Relaxed structures: SiO2

Films of SiO2 with (0001) faces were cut to different thicknesses. Each has the bulk's composition, and bare surfaces. The in-plane lattice was held at the bulk's, and all atoms relaxed.

The (0001) surface of SiO2 (P3221), 5.4 Å film, relaxed in PBEsol (VASP):
9
Lattice="4.9581 0 0 -2.4791 4.2939 0 0 0 17.914" pbc="T T F"
O -1.263 3.035 6.717
Si -0.52 4.107 7.509
O 1.478 1.308 7.82
O 0.895 3.876 8.301
Si 1.426 2.471 8.957
O 2.909 2.713 9.613
O 0.394 1.934 10.094
Si 3.817 1.603 10.405
O 3.26 0.424 11.197

The (0001) surface of SiO2 (P3221), 7.3 Å film, relaxed in PBEsol (VASP):
12
Lattice="4.9581 0 0 -2.4791 4.2939 0 0 0 19.7277" pbc="T T F"
O -1.351 2.739 6.642
Si -0.57 3.706 7.524
O 1.48 0.899 7.949
O 0.867 3.473 8.26
Si 1.545 2.165 8.941
O 3.055 2.521 9.49
O 0.576 1.773 10.237
Si -0.934 2.129 10.787
O 3.346 0.821 11.467
O -0.999 3.395 11.779
Si 1.909 0.587 12.204
O 1.128 1.555 13.085

The (0001) surface of SiO2 (P3221), 9.1 Å film, relaxed in PBEsol (VASP):
15
Lattice="4.9581 0 0 -2.4791 4.2939 0 0 0 21.5413" pbc="T T F"
O -1.541 2.836 6.69
Si -0.75 3.842 7.518
O 1.281 1.032 7.921
O 0.681 3.603 8.259
Si 1.298 2.269 8.955
O 2.775 2.612 9.579
O 0.311 1.867 10.204
Si -1.194 2.068 10.771
O 3.186 0.664 11.337
O -1.17 3.196 11.962
Si 2.344 0.01 12.587
O 1.497 1.212 13.283
O 0.945 3.701 13.621
Si 2.005 2.57 14.023
O 3.273 2.752 14.852

The (0001) surface of SiO2 (P3221), 10.9 Å film, relaxed in PBEsol (VASP):
18
Lattice="4.9581 0 0 -2.4791 4.2939 0 0 0 23.355" pbc="T T F"
O -1.374 2.916 6.673
Si -0.591 3.929 7.501
O 1.433 1.119 7.894
O 0.827 3.687 8.266
Si 1.434 2.339 8.949
O 2.905 2.669 9.586
O 0.437 1.916 10.179
Si -1.05 2.158 10.778
O 3.354 0.772 11.411
O -1.009 3.291 11.944
Si 2.393 0.169 12.577
O 1.441 1.337 13.176
O 0.859 3.851 13.769
Si 1.308 2.412 14.406
O 2.779 2.559 15.089
O 0.253 1.8 15.461
Si 3.698 1.452 15.854
O 3.213 0.268 16.682
